Relaxed structures: Cs2ThBr5I

A uniaxial stress strained Cs2ThBr5I along [100]. Positive strain is tensile. Indices refer to the conventional cell of the ordered crystal (I4mm). On the cubic axes of the simpler crystal in which Br and I aren't told apart, [100] is of the type <110>. The atoms and the rest of the lattice relaxed, so that the only stress is the imposed one.

Cs2ThBr5I (I4mm), relaxed in PBE0:
{"group": "I4mm", "cell": {"a": 8.208, "c": 11.766}, "sites": [["Br", "2a", 0, 0, 0.0099], ["Br", "8c", 0.2436, 0.2436, 0.2547], ["Cs", "4b", 0, 0.5, 0.4991], ["I", "2a", 0, 0, 0.5132], ["Th", "2a", 0, 0, 0.2506]]}

Cs2ThBr5I (I4mm), -1.6% uniaxial strain along [100], relaxed in HSE06:
{"group": "Imm2", "cell": {"a": 8.078, "b": 8.23, "c": 11.844}, "sites": [["Br", "2a", 0, 0, 0.9886], ["Br", "8e", 0.2465, 0.2433, 0.745], ["Cs", "2b", 0, 0.5, 0.5034], ["Cs", "2b", 0, 0.5, 0.9993], ["I", "2a", 0, 0, 0.4883], ["Th", "2a", 0, 0, 0.7494]]}

Cs2ThBr5I (I4mm), -1.6% uniaxial strain along [100], relaxed in PBEsol:
{"group": "Imm2", "cell": {"a": 7.822, "b": 7.964, "c": 11.468}, "sites": [["Br", "2a", 0, 0, 0.9958], ["Br", "8e", 0.2472, 0.2499, 0.2446], ["Cs", "2b", 0, 0.5, 0.5031], ["Cs", "2b", 0, 0.5, 0.9986], ["I", "2a", 0, 0, 0.4831], ["Th", "2a", 0, 0, 0.7501]]}

Cs2ThBr5I (I4mm), -1.6% uniaxial strain along [100], relaxed in r2SCAN:
{"group": "Imm2", "cell": {"a": 7.969, "b": 8.11, "c": 11.683}, "sites": [["Br", "2a", 0, 0, 0.9935], ["Br", "8e", 0.2496, 0.2523, 0.2451], ["Cs", "2b", 0, 0.5, 0.5019], ["Cs", "2b", 0, 0.5, 0.9977], ["I", "2a", 0, 0, 0.4855], ["Th", "2a", 0, 0, 0.7501]]}

Cs2ThBr5I (I4mm), -1.6% uniaxial strain along [100], relaxed in PBE0:
{"group": "Imm2", "cell": {"a": 8.076, "b": 8.227, "c": 11.846}, "sites": [["Br", "2a", 0, 0, 0.9886], ["Br", "8e", 0.2466, 0.2435, 0.7449], ["Cs", "2b", 0, 0.5, 0.5037], ["Cs", "2b", 0, 0.5, 0.9996], ["I", "2a", 0, 0, 0.4882], ["Th", "2a", 0, 0, 0.7493]]}

Cs2ThBr5I (I4mm), -0.8% uniaxial strain along [100], relaxed in HSE06:
{"group": "Imm2", "cell": {"a": 8.144, "b": 8.223, "c": 11.806}, "sites": [["Br", "2a", 0, 0, 0.9895], ["Br", "8e", 0.245, 0.2433, 0.7455], ["Cs", "2b", 0, 0.5, 0.5012], ["Cs", "2b", 0, 0.5, 0.9991], ["I", "2a", 0, 0, 0.4878], ["Th", "2a", 0, 0, 0.7496]]}

Cs2ThBr5I (I4mm), -0.8% uniaxial strain along [100], relaxed in PBEsol:
{"group": "Imm2", "cell": {"a": 7.886, "b": 7.956, "c": 11.428}, "sites": [["Br", "2a", 0, 0, 0.9965], ["Br", "8e", 0.2486, 0.25, 0.2447], ["Cs", "2b", 0, 0.5, 0.5017], ["Cs", "2b", 0, 0.5, 0.9997], ["I", "2a", 0, 0, 0.4824], ["Th", "2a", 0, 0, 0.7501]]}

Cs2ThBr5I (I4mm), -0.8% uniaxial strain along [100], relaxed in r2SCAN:
{"group": "Imm2", "cell": {"a": 8.034, "b": 8.104, "c": 11.643}, "sites": [["Br", "2a", 0, 0, 0.9942], ["Br", "8e", 0.249, 0.2476, 0.7452], ["Cs", "2b", 0, 0.5, 0.5007], ["Cs", "2b", 0, 0.5, 0.9988], ["I", "2a", 0, 0, 0.4847], ["Th", "2a", 0, 0, 0.7501]]}

Cs2ThBr5I (I4mm), -0.8% uniaxial strain along [100], relaxed in PBE0:
{"group": "Imm2", "cell": {"a": 8.142, "b": 8.216, "c": 11.806}, "sites": [["Br", "2a", 0, 0, 0.9893], ["Br", "8e", 0.2452, 0.2435, 0.7451], ["Cs", "2b", 0, 0.5, 0.0004], ["Cs", "2b", 0, 0.5, 0.5022], ["I", "2a", 0, 0, 0.4875], ["Th", "2a", 0, 0, 0.7494]]}

Cs2ThBr5I (I4mm), +0.8% uniaxial strain along [100], relaxed in HSE06:
{"group": "Imm2", "cell": {"a": 8.203, "b": 8.275, "c": 11.728}, "sites": [["Br", "2a", 0, 0, 0.9908], ["Br", "8e", 0.2435, 0.2419, 0.7456], ["Cs", "2b", 0, 0.5, 0.5009], ["Cs", "2b", 0, 0.5, 0.9992], ["I", "2a", 0, 0, 0.4863], ["Th", "2a", 0, 0, 0.7496]]}

Cs2ThBr5I (I4mm), +0.8% uniaxial strain along [100], relaxed in PBEsol:
{"group": "Imm2", "cell": {"a": 7.944, "b": 8.013, "c": 11.35}, "sites": [["Br", "2a", 0, 0, 0.9979], ["Br", "8e", 0.2498, 0.2484, 0.7448], ["Cs", "2b", 0, 0.5, 0.5015], ["Cs", "2b", 0, 0.5, 0.9997], ["I", "2a", 0, 0, 0.4808], ["Th", "2a", 0, 0, 0.7501]]}

Cs2ThBr5I (I4mm), +0.8% uniaxial strain along [100], relaxed in r2SCAN:
{"group": "Imm2", "cell": {"a": 8.093, "b": 8.164, "c": 11.559}, "sites": [["Br", "2a", 0, 0, 0.9957], ["Br", "8e", 0.2474, 0.246, 0.7453], ["Cs", "2b", 0, 0.5, 0.5004], ["Cs", "2b", 0, 0.5, 0.9987], ["I", "2a", 0, 0, 0.483], ["Th", "2a", 0, 0, 0.7501]]}

Cs2ThBr5I (I4mm), +0.8% uniaxial strain along [100], relaxed in PBE0:
{"group": "Imm2", "cell": {"a": 8.2, "b": 8.273, "c": 11.729}, "sites": [["Br", "2a", 0, 0, 0.9908], ["Br", "8e", 0.2436, 0.242, 0.7454], ["Cs", "2b", 0, 0.5, 0.5013], ["Cs", "2b", 0, 0.5, 0.9997], ["I", "2a", 0, 0, 0.4862], ["Th", "2a", 0, 0, 0.7495]]}

Cs2ThBr5I (I4mm), +1.6% uniaxial strain along [100], relaxed in HSE06:
{"group": "Imm2", "cell": {"a": 8.194, "b": 8.341, "c": 11.687}, "sites": [["Br", "2a", 0, 0, 0.9916], ["Br", "8e", 0.2436, 0.2403, 0.7456], ["Cs", "2b", 0, 0.5, 0.5015], ["Cs", "2b", 0, 0.5, 0.9985], ["I", "2a", 0, 0, 0.4855], ["Th", "2a", 0, 0, 0.7496]]}

Cs2ThBr5I (I4mm), +1.6% uniaxial strain along [100], relaxed in PBEsol:
{"group": "Imm2", "cell": {"a": 7.938, "b": 8.076, "c": 11.31}, "sites": [["Br", "2a", 0, 0, 0.9987], ["Br", "8e", 0.2498, 0.2468, 0.7448], ["Cs", "2b", 0, 0.5, 0.5022], ["Cs", "2b", 0, 0.5, 0.9988], ["I", "2a", 0, 0, 0.4799], ["Th", "2a", 0, 0, 0.7501]]}

Cs2ThBr5I (I4mm), +1.6% uniaxial strain along [100], relaxed in r2SCAN:
{"group": "Imm2", "cell": {"a": 8.088, "b": 8.228, "c": 11.517}, "sites": [["Br", "2a", 0, 0, 0.9965], ["Br", "8e", 0.2474, 0.2444, 0.7453], ["Cs", "2b", 0, 0.5, 0.5011], ["Cs", "2b", 0, 0.5, 0.9978], ["I", "2a", 0, 0, 0.4822], ["Th", "2a", 0, 0, 0.7501]]}

Cs2ThBr5I (I4mm), +1.6% uniaxial strain along [100], relaxed in PBE0:
{"group": "Imm2", "cell": {"a": 8.192, "b": 8.339, "c": 11.69}, "sites": [["Br", "2a", 0, 0, 0.9915], ["Br", "8e", 0.2437, 0.2404, 0.7455], ["Cs", "2b", 0, 0.5, 0.5019], ["Cs", "2b", 0, 0.5, 0.999], ["I", "2a", 0, 0, 0.4854], ["Th", "2a", 0, 0, 0.7495]]}

Cs2ThBr5I (I4mm), +1.6% uniaxial strain along [100], other dimensions held, relaxed in HSE06:
{"group": "Imm2", "cell": {"a": 8.209, "b": 8.341, "c": 11.768}, "sites": [["Br", "2a", 0, 0, 0.9899], ["Br", "8e", 0.2432, 0.2402, 0.7454], ["Cs", "2b", 0, 0.5, 0.5019], ["Cs", "2b", 0, 0.5, 0.9993], ["I", "2a", 0, 0, 0.4868], ["Th", "2a", 0, 0, 0.7494]]}

Cs2ThBr5I (I4mm), +1.6% uniaxial strain along [100], other dimensions held, relaxed in PBEsol:
{"group": "Imm2", "cell": {"a": 7.949, "b": 8.076, "c": 11.39}, "sites": [["Br", "2a", 0, 0, 0.997], ["Br", "8e", 0.2495, 0.2468, 0.7449], ["Cs", "2b", 0, 0.5, 0.5023], ["Cs", "2b", 0, 0.5, 0.9992], ["I", "2a", 0, 0, 0.4812], ["Th", "2a", 0, 0, 0.7499]]}

Cs2ThBr5I (I4mm), +1.6% uniaxial strain along [100], other dimensions held, relaxed in r2SCAN:
{"group": "Imm2", "cell": {"a": 8.099, "b": 8.228, "c": 11.597}, "sites": [["Br", "2a", 0, 0, 0.9948], ["Br", "8e", 0.2472, 0.2444, 0.7453], ["Cs", "2b", 0, 0.5, 0.5014], ["Cs", "2b", 0, 0.5, 0.9983], ["I", "2a", 0, 0, 0.4835], ["Th", "2a", 0, 0, 0.7499]]}

Cs2ThBr5I (I4mm), +1.6% uniaxial strain along [100], other dimensions held, relaxed in PBE0:
{"group": "Imm2", "cell": {"a": 8.207, "b": 8.339, "c": 11.771}, "sites": [["Br", "2a", 0, 0, 0.9898], ["Br", "8e", 0.2433, 0.2403, 0.7453], ["Cs", "2b", 0, 0.5, 0.5022], ["Cs", "2b", 0, 0.5, 0.9998], ["I", "2a", 0, 0, 0.4867], ["Th", "2a", 0, 0, 0.7493]]}
